Crystal record: Mg5ZnTe6 (P31m)

This crystal was built from ZnTe (P63mc) by replacing 83.3% of the Zn by Cd in an ordered pattern, then replacing Cd by Mg.

The geometry is from r2SCAN (VASP, 450 eV cutoff) under symmetry constraints. Values from PBEsol (GPAW) and the machine-learned potential PET-OMAD-S follow a separate relaxation.

Computing times, on virtual CPUs of a shared server
Method | k-points | One run
r2SCAN (VASP) | 4×4×4 | not given
r2SCAN (GPAW) | 4×4×4 | 5.8 min on 8 CPUs
PBEsol (GPAW) | 4×4×4 | 3.6 min on 2 CPUs
HSE06@PBE (GPAW) | 2×2×2 | 93 s on 4 CPUs
PET-OMAD-S | n/a | under 1 s on 1 CPU
One run is the wall time to compute the 12-atom cell from scratch, at fixed geometry with those k-points, plus any analysis of its bands, orbitals and charges, which differs between methods.

Spin-orbit coupling is left out of the properties listed below, though the crystal holds Te.

The crystal is trigonal (P31m). Its primitive cell in fractional coordinates:
a, b, c = 7.845, 7.845, 7.396 Å; α, β, γ = 90°, 90°, 120°
Mg 0.3374 0.3374 0.9998
Mg 0.9959 0.6667 0.9998
Mg 0.6667 0.9959 0.9998
Mg 0.3333 0 0.4998
Mg 0 0.3333 0.4998
Zn 0.6667 0.6667 0.499
Te 0.3458 0.3458 0.3788
Te 0.9875 0.6667 0.3788
Te 0.6667 0.9875 0.3788
Te 0.3333 0 0.8778
Te 0 0.3333 0.8778
Te 0.6667 0.6667 0.8599

Mg has 4 Te at 2.78 to 2.81 Å; Zn has 4 Te at 2.67 Å.

Property | r2SCAN | PBEsol | PET-OMAD-S
Band gap (eV) | 2.81 | 2.15 | n/a
Formation energy (eV/atom) | −0.968 | −0.743 | −0.750
Volume per atom (Å³) | 32.85 | 32.37 | 32.43
Bulk modulus (GPa) | n/a | n/a | 36
Harmonic-mean electron mass (m_e) | 0.198 | 0.162 | n/a
Harmonic-mean hole mass (m_e) | 0.46 | 0.40 | n/a

In r2SCAN the gap is direct; the valence edge is mainly Te p; the conduction edge is mainly Te s, Zn s and Mg s.

At 0 K, PET-OMAD-S finds no imaginary vibration at the zone centre.